Relaxed structures: NaRuPb2O6

Films of NaRuPb2O6 with (001) faces were cut to different thicknesses. Each has the bulk's composition, and bare surfaces. Indices refer to the conventional cell of the ordered crystal (P21/c). The in-plane lattice was held at the bulk's, and all atoms relaxed.

NaRuPb2O6 (P21/c), spin-polarized, relaxed in PBEsol (doubtful):
{"group": "P2_1/c", "cell": {"a": 5.579, "b": 5.8, "c": 9.686, "beta": 123.71}, "sites": [["Na", "2a", 0, 0, 0], ["O", "4e", 0.1727, 0.6779, 0.9521], ["O", "4e", 0.2546, 0.2348, 0.921], ["O", "4e", 0.4033, 0.5655, 0.7809], ["Pb", "4e", 0.2177, 0.5513, 0.2368], ["Ru", "2d", 0.5, 0, 0.5]]}

The (001) surface of NaRuPb2O6 (P21/c), 4.0 Å film, spin-polarized, relaxed in r2SCAN:
10
Lattice="5.5562 0 0 0 5.7835 0 0 0 16.817" pbc="T T F"
Pb 5.158 2.941 6.668
O 2.267 2.185 6.819
O 3.638 4.272 7.584
O 0.833 3.884 8.299
Na 5.354 0 8.409
Ru 2.576 2.892 8.409
O 4.319 1.9 8.518
O 1.514 1.512 9.233
O 2.885 3.598 9.998
Pb 5.55 2.843 10.149

The (001) surface of NaRuPb2O6 (P21/c), 4.0 Å film, spin-polarized, relaxed in PBEsol:
10
Lattice="5.5785 0 0 0 5.8001 0 0 0 16.817" pbc="T T F"
Pb 5.208 2.954 6.686
O 2.233 2.214 6.812
O 3.656 4.27 7.584
O 0.854 3.912 8.324
Na 5.376 0 8.409
Ru 2.586 2.9 8.409
O 4.319 1.888 8.493
O 1.517 1.53 9.233
O 2.94 3.586 10.005
Pb 5.543 2.846 10.131

The (001) surface of NaRuPb2O6 (P21/c), 8.1 Å film, spin-polarized, relaxed in r2SCAN:
20
Lattice="5.5562 0 0 0 5.7835 0 0 0 20.8462" pbc="T T F"
Pb 5.26 2.852 6.483
O 3.207 4.004 7.039
O 1.608 1.619 7.26
O 4.191 1.881 8.23
Ru 2.48 2.885 8.204
O 0.712 3.886 8.17
Na 0.184 0.213 8.656
O 3.182 3.871 9.747
O 1.644 1.841 9.82
Pb 5.24 2.974 10.039
Pb 2.589 0.082 10.807
O 0.629 4.733 11.026
O 4.647 0.98 11.099
Na 2.089 3.105 12.19
O 3.639 4.772 12.616
Ru 5.35 5.777 12.642
O 1.561 0.994 12.676
O 0.665 4.511 13.586
O 4.622 1.112 13.807
Pb 2.57 5.744 14.363

The (001) surface of NaRuPb2O6 (P21/c), 8.1 Å film, spin-polarized, relaxed in PBEsol:
20
Lattice="5.5785 0 0 0 5.8001 0 0 0 20.8462" pbc="T T F"
Pb 5.311 2.949 6.472
O 3.213 4.022 6.982
O 1.605 1.697 7.149
O 4.182 1.895 8.149
Ru 2.521 2.892 8.172
O 0.752 3.925 8.184
Na 0.218 0.254 8.472
O 1.611 1.738 9.681
O 3.131 3.761 9.715
Pb 5.31 2.967 10.041
Pb 2.551 0.067 10.805
O 4.73 0.861 11.131
O 0.671 4.638 11.166
Na 2.064 3.154 12.374
O 1.53 1.024 12.662
O 3.679 4.795 12.697
Ru 5.34 5.792 12.674
O 0.678 4.597 13.697
O 4.648 1.122 13.864
Pb 2.55 0.049 14.374

The (001) surface of NaRuPb2O6 (P21/c), 12.1 Å film, spin-polarized, relaxed in r2SCAN:
30
Lattice="5.5562 0 0 0 5.7835 0 0 0 24.8753" pbc="T T F"
Pb 5.398 3.187 6.518
O 1.838 2.038 6.861
O 3.44 4.359 7.512
O 4.313 1.99 8.046
Ru 2.614 2.935 8.216
O 0.873 3.942 8.393
Na 5.312 0.075 8.451
O 1.607 1.448 9.347
O 3.118 3.447 10.006
Pb 5.39 2.72 10.115
Pb 2.446 5.612 10.623
O 4.58 0.594 10.708
O 0.673 4.344 11.551
O 1.343 1 12.25
Ru 5.253 0 12.438
Na 2.475 2.892 12.438
O 3.607 4.784 12.625
O 4.277 1.439 13.324
O 0.37 5.189 14.167
Pb 2.504 0.171 14.253
Pb 5.117 3.063 14.76
O 1.832 2.336 14.869
O 3.343 4.335 15.528
Na 5.194 5.709 16.425
O 4.077 1.841 16.482
Ru 2.336 2.849 16.659
O 0.637 3.793 16.829
O 1.51 1.424 17.363
O 3.112 3.745 18.015
Pb 5.109 2.597 18.357

The (001) surface of NaRuPb2O6 (P21/c), 12.1 Å film, spin-polarized, relaxed in PBEsol:
30
Lattice="5.5785 0 0 0 5.8001 0 0 0 24.8753" pbc="T T F"
Pb 5.404 3.221 6.582
O 1.828 2.069 6.869
O 3.459 4.348 7.531
O 4.293 1.975 8.056
Ru 2.616 2.919 8.249
O 0.901 3.967 8.433
Na 5.348 0.083 8.46
O 1.594 1.476 9.323
O 3.115 3.401 10.012
Pb 5.412 2.724 10.151
Pb 2.451 5.624 10.607
O 4.642 0.554 10.708
O 0.656 4.34 11.627
O 1.321 1.003 12.242
Ru 5.274 0 12.438
Na 2.485 2.9 12.438
O 3.649 4.797 12.633
O 4.314 1.46 13.248
O 0.328 5.246 14.168
Pb 2.519 0.176 14.268
Pb 5.137 3.076 14.724
O 1.855 2.399 14.863
O 3.376 4.324 15.552
O 4.069 1.833 16.443
Na 5.201 5.717 16.415
Ru 2.354 2.881 16.627
O 0.677 3.825 16.819
O 1.511 1.452 17.345
O 3.142 3.731 18.006
Pb 5.145 2.579 18.293

The (001) surface of NaRuPb2O6 (P21/c), 16.1 Å film, spin-polarized, relaxed in r2SCAN:
40
Lattice="5.5562 0 0 0 5.7835 0 0 0 28.9044" pbc="T T F"
Pb 5.393 3.2 6.503
O 1.845 2.066 6.808
O 3.443 4.365 7.531
O 4.31 1.982 8.01
Ru 2.61 2.921 8.196
Na 5.288 0.059 8.414
O 0.875 3.936 8.392
O 1.593 1.433 9.283
O 3.116 3.399 9.998
Pb 5.386 2.695 10.098
Pb 2.426 5.588 10.554
O 4.578 0.549 10.664
O 0.657 4.308 11.554
O 1.349 0.976 12.179
Na 2.481 2.883 12.353
Ru 5.247 5.779 12.401
O 3.633 4.765 12.662
O 4.3 1.485 13.218
O 0.344 5.222 14.148
Pb 2.497 0.223 14.231
Pb 5.13 3.115 14.674
O 1.727 2.331 14.757
O 3.327 4.377 15.687
O 3.994 1.873 16.242
Ru 2.38 2.887 16.503
Na 5.147 5.774 16.552
O 0.722 3.868 16.725
O 1.414 1.416 17.35
O 3.05 3.441 18.241
Pb 5.201 2.696 18.35
Pb 2.241 5.586 18.807
O 4.512 0.507 18.907
O 0.478 4.325 19.622
O 1.197 1.045 20.512
Na 2.34 2.951 20.491
Ru 5.017 0.029 20.709
O 3.317 4.874 20.894
O 4.184 1.474 21.374
O 0.226 4.958 22.096
Pb 2.234 0.309 22.401

The (001) surface of NaRuPb2O6 (P21/c), 16.1 Å film, spin-polarized, relaxed in PBEsol (doubtful):
40
Lattice="5.5785 0 0 0 5.8001 0 0 0 28.9044" pbc="T T F"
Pb 5.417 3.221 6.593
O 1.851 2.093 6.84
O 3.472 4.349 7.559
O 4.301 1.964 8.047
Ru 2.626 2.906 8.251
Na 5.323 0.056 8.442
O 0.915 3.954 8.455
O 1.586 1.44 9.271
O 3.111 3.346 10.021
Pb 5.423 2.682 10.167
Pb 2.434 5.606 10.568
O 4.636 0.493 10.673
O 0.643 4.314 11.667
O 1.317 1.001 12.173
Ru 5.267 0.003 12.423
Na 2.488 2.903 12.382
O 3.68 4.776 12.699
O 4.319 1.501 13.136
O 0.304 5.336 14.176
Pb 2.512 0.256 14.275
Pb 5.146 3.156 14.63
O 1.775 2.436 14.729
O 3.339 4.401 15.769
O 3.978 1.876 16.205
Na 5.17 0.003 16.522
Ru 2.391 2.903 16.481
O 0.763 3.901 16.731
O 1.436 1.414 17.237
O 3.022 3.393 18.232
Pb 5.224 2.706 18.336
Pb 2.235 5.582 18.738
O 4.547 0.446 18.884
O 0.493 4.34 19.633
O 1.164 1.054 20.45
Na 2.335 2.956 20.462
Ru 5.032 0.006 20.653
O 3.357 4.864 20.858
O 4.186 1.448 21.345
O 0.228 4.993 22.065
Pb 2.241 0.321 22.312
